Computed properties of PTaO4 (Cmcm)

PTaO4 was derived from PVO4 (Cmcm) by replacing V by Ta.

PBE: plane-wave DFT, gave the structure
SevenNet-0: machine-learned potential, relaxed for itself
r2SCAN+D3(BJ)-ATM: meta-GGA DFT, relaxed for itself

Computing times, on virtual CPUs of a shared Intel Xeon (Granite Rapids) server
Method | k-points | One run
PBE | 7×7×5 | 52 s on 1 CPU
r2SCAN+D3(BJ)-ATM | 7×7×5 | 41 s on 1 CPU
HSEsol | 4×4×3 | 3.7 min on 1 CPU
SevenNet-0 | n/a | under 1 s on 1 CPU
One run is the wall time to compute the 12-atom cell from scratch, at fixed geometry with those k-points, plus any analysis of its bands, orbitals and charges, which differs between methods.

The cell's proportions changed by 30% as it relaxed. A machine-learned potential finds that this structure, once disturbed, distorts and gains at least 21 meV per atom. The formation energy's elemental references include orthorhombic P.

The crystal is orthorhombic (Cmcm). Its primitive cell in extended XYZ format, in Å:
12
Lattice="2.9412 -4.1739 0 2.9412 4.1739 0 0 0 5.5267" pbc="T T T"
O 4.618 -0.29 1.382
O 4.618 0.29 4.145
O 1.265 0.29 4.145
O 1.265 -0.29 1.382
O 2.941 2.071 2.652
O 2.941 -2.071 2.875
O 2.941 2.071 0.112
O 2.941 -2.071 5.415
P 2.941 2.939 1.382
P 2.941 -2.939 4.145
Ta 2.941 0 2.763
Ta 2.941 0 0

Ta has 6 O at 2.07 to 2.19 Å; P has 4 O at 1.54 to 1.58 Å.

At 0 K, PBE finds it unstable, with imaginary vibration at the zone centre (down to 179i cm⁻¹).

Property | PBE | SevenNet-0 | r2SCAN+D3(BJ)-ATM
Formation energy (eV/atom) | −2.097 | n/a | −2.360
Volume per atom (Å³) | 11.31 | 11.27 | 10.86
Bulk modulus (GPa) | 136 | 115 | 160
Shear modulus (GPa) | 84 | 62 | 95
Highest TO phonon at Γ (cm⁻¹) | 1031 | 972 | 1082

It has no band gap in PBE.